Magnetic moments of MgCo6As3P (P-6m2)

The starting structure is that of MgRh6P4 (P-6m2), with Rh replaced by Co, and the P on one of its sites replaced by As.

VASP relaxed the atoms and the lattice in PBE, with PBE PAW potentials (Mg, P, Co, As), a 520 eV cutoff, Gaussian smearing of 0.1 eV and 5×5×8 k-points along the computed cell's own vectors. The spins are collinear and spin–orbit coupling is left out, so no moment has an orbital part. An atom's moment is the part within a sphere round it, so the atoms' moments needn't add up to the cell's.

Computing times, on virtual CPUs of a shared server
Method | k-points | Work | Runs | Total CPU time
PBE (VASP) | 5×5×8 | 1 cell of 11 atoms, relaxed | 6 | 5.1 h
A total includes any relaxation, mostly from another method's geometry, and further runs for band edges, spin states, other properties or references, whose cells and meshes can differ.

The PBE formation energy is against the pure elements, each relaxed by the same method, and has no fitted corrections. In a test on known compounds, such values lay typically 0.05 eV per atom from measured enthalpies, and over 0.18 in one case of ten. It doesn't show whether the crystal is stable against other compounds.

The crystal is hexagonal, P-6m2 (No. 187), with a = 6.779 Å, c = 3.462 Å. These and the sites are of the conventional cell, and the computed one has 11 atoms.

Element | Site | Position | Spin moment in PBE (μB)
Mg | 1e | 2/3, 1/3, 0 | 0.00
P | 1a | 0, 0, 0 | 0.00
Co | 3k | 0.2551, 0.1275, 1/2 | 0.00
Co | 3j | 0.1972, 0.3943, 0 | 0.00
As | 3k | 0.0372, 0.5186, 1/2 | 0.00

Net spin moment of the 11-atom cell: PBE gives 0.00 μB
Formation energy: PBE gives −0.401 eV/atom
Volume: PBE gives 12.53 Å³ per atom

In PBE the state given has no atom with a moment of 0.1 μB or more, and no gap or one of under 0.1 eV. Its spins started with sizes of 2.5 μB on Co. The crystal was first relaxed from a start with parallel spins, and two other patterns of signs were then tried at that geometry. Both ended with much the same moments as the first. An order that wasn't tried may lie lower. The relaxation kept the symmetry of the atoms and their starting spins. Any distortions of under 0.02 Å were then averaged out.